Computed properties of Ta4Nb2Mo3W3 (I4/mmm)

Ta4Nb2Mo3W3 was derived from Ta2NbMo3 (P4/mmm) by replacing 50% of the Mo by W in an ordered pattern.

How was it computed?
We optimised the atoms and lattice with plane-wave r2SCAN in our DFT code, keeping the symmetry. For comparison we relaxed it with the hybrid HSE06 (our DFT code), PBEsol (our DFT code) and the machine-learned potential PET-OMat-S.

Computing times, on virtual CPUs of a shared AMD EPYC server
Method | k-points | One run
r2SCAN (our DFT code) | 8×8×8 | 2 min on 1 CPU
PBEsol (our DFT code) | 8×8×8 | 71 s on 1 CPU
r2SCAN+SOC (our DFT code) | 8×8×8 | 3.8 min on 4 CPUs
MS0 (VASP) | 8×8×8 | not given
HSE06 (our DFT code) | 8×8×8 | 86 s on 16 CPUs
HSEsol (our DFT code) | 8×8×8 | 92 s on 16 CPUs
PET-OMat-S | n/a | under 1 s on 1 CPU
One run is the wall time to compute the 12-atom cell from scratch, at fixed geometry with those k-points, plus any analysis of its bands, orbitals and charges, which differs between methods.

HSE06 tends to make a metal's bands too wide and its moments too large, so a GGA is often nearer to measurement. The density of states is a broadened average over interpolated bands, and can be 20% or more from the value at the Fermi level itself.

What does the calculation predict?
Property | r2SCAN | HSE06 | PBEsol | PET-OMat-S
Formation energy (eV/atom) | −0.125 | −0.126 | −0.126 | −0.109
Volume per atom (Å³) | 16.72 | 16.60 | 16.40 | 16.98
Bulk modulus (GPa) | n/a | n/a | 251 | 226
Density of states within 0.4 eV of E_F (states/eV per atom) | 0.73 | 0.64 | 0.72 | n/a
Shear modulus (GPa) | n/a | n/a | 85 | 61
Debye temperature from elasticity (K) | n/a | n/a | 315 | 271

It has no band gap in r2SCAN, and the states at the Fermi level are mainly W d, Mo d and Ta d. It has none in HSE06 or HSEsol either.

What is known of its stability?
At 0 K, r2SCAN finds no imaginary vibration at the zone centre.

Where are the atoms?
{"space_group": "I4/mmm (No. 139)", "abc_angstrom": [4.558, 4.558, 19.316], "angles": [90, 90, 90], "sites": [["Nb", "4d", 0, 0.5, 0.25], ["W", "2b", 0, 0, 0.5], ["Mo", "2a", 0, 0, 0], ["Mo", "4e", 0, 0, 0.3332], ["W", "4e", 0, 0, 0.1668], ["Ta", "8g", 0, 0.5, 0.0832]]}